Relaxed structures: Na2Se

Films of Na2Se with (110) faces were cut to different thicknesses. Each has the bulk's composition, and bare surfaces. The in-plane lattice was held at the bulk's, and all atoms relaxed.

The (110) surface of Na2Se (Fm-3m), 4.8 Å film, relaxed in PBE (VASP):
6
Lattice="6.8374 0 0 0 4.8348 0 0 0 15.4193" pbc="T T F"
Na 1.856 0 6.576
Na 4.981 0 6.576
Se 3.419 2.417 6.667
Se 0 0 8.753
Na 1.563 2.417 8.843
Na 5.275 2.417 8.843

The (110) surface of Na2Se (Fm-3m), 9.7 Å film, relaxed in PBE (VASP):
12
Lattice="6.8374 0 0 0 4.8348 0 0 0 20.258" pbc="T T F"
Na 1.861 0 6.587
Na 4.976 0 6.587
Se 3.419 2.417 6.578
Se 0 0 8.84
Na 1.72 2.417 8.933
Na 5.117 2.417 8.933
Na 1.699 0 11.325
Na 5.139 0 11.325
Se 3.419 2.417 11.418
Se 0 0 13.68
Na 1.558 2.417 13.671
Na 5.28 2.417 13.671

The (110) surface of Na2Se (Fm-3m), 14.5 Å film, relaxed in PBE (VASP):
18
Lattice="6.8374 0 0 0 4.8348 0 0 0 25.0967" pbc="T T F"
Na 1.86 0 6.578
Na 4.977 0 6.578
Se 3.419 2.417 6.556
Se 0 0 8.851
Na 1.724 2.417 8.92
Na 5.113 2.417 8.92
Na 1.71 0 11.324
Na 5.128 0 11.324
Se 3.419 2.417 11.366
Se 0 0 13.73
Na 1.709 2.417 13.772
Na 5.128 2.417 13.772
Na 1.695 0 16.177
Na 5.143 0 16.177
Se 3.419 2.417 16.246
Se 0 0 18.541
Na 1.558 2.417 18.519
Na 5.279 2.417 18.519

The (110) surface of Na2Se (Fm-3m), 19.4 Å film, relaxed in PBE (VASP):
24
Lattice="6.8374 0 0 0 4.8348 0 0 0 29.9354" pbc="T T F"
Se 3.419 2.417 6.549
Na 1.861 0 6.58
Na 4.976 0 6.58
Se 0 0 8.849
Na 1.724 2.417 8.911
Na 5.113 2.417 8.911
Na 1.71 0 11.319
Na 5.127 0 11.319
Se 3.419 2.417 11.352
Se 0 0 13.742
Na 1.711 2.417 13.761
Na 5.126 2.417 13.761
Na 1.707 0 16.175
Na 5.13 0 16.175
Se 3.419 2.417 16.194
Se 0 0 18.583
Na 1.708 2.417 18.616
Na 5.129 2.417 18.616
Na 1.694 0 21.025
Na 5.143 0 21.025
Se 3.419 2.417 21.086
Se 0 0 23.386
Na 1.557 2.417 23.356
Na 5.28 2.417 23.356
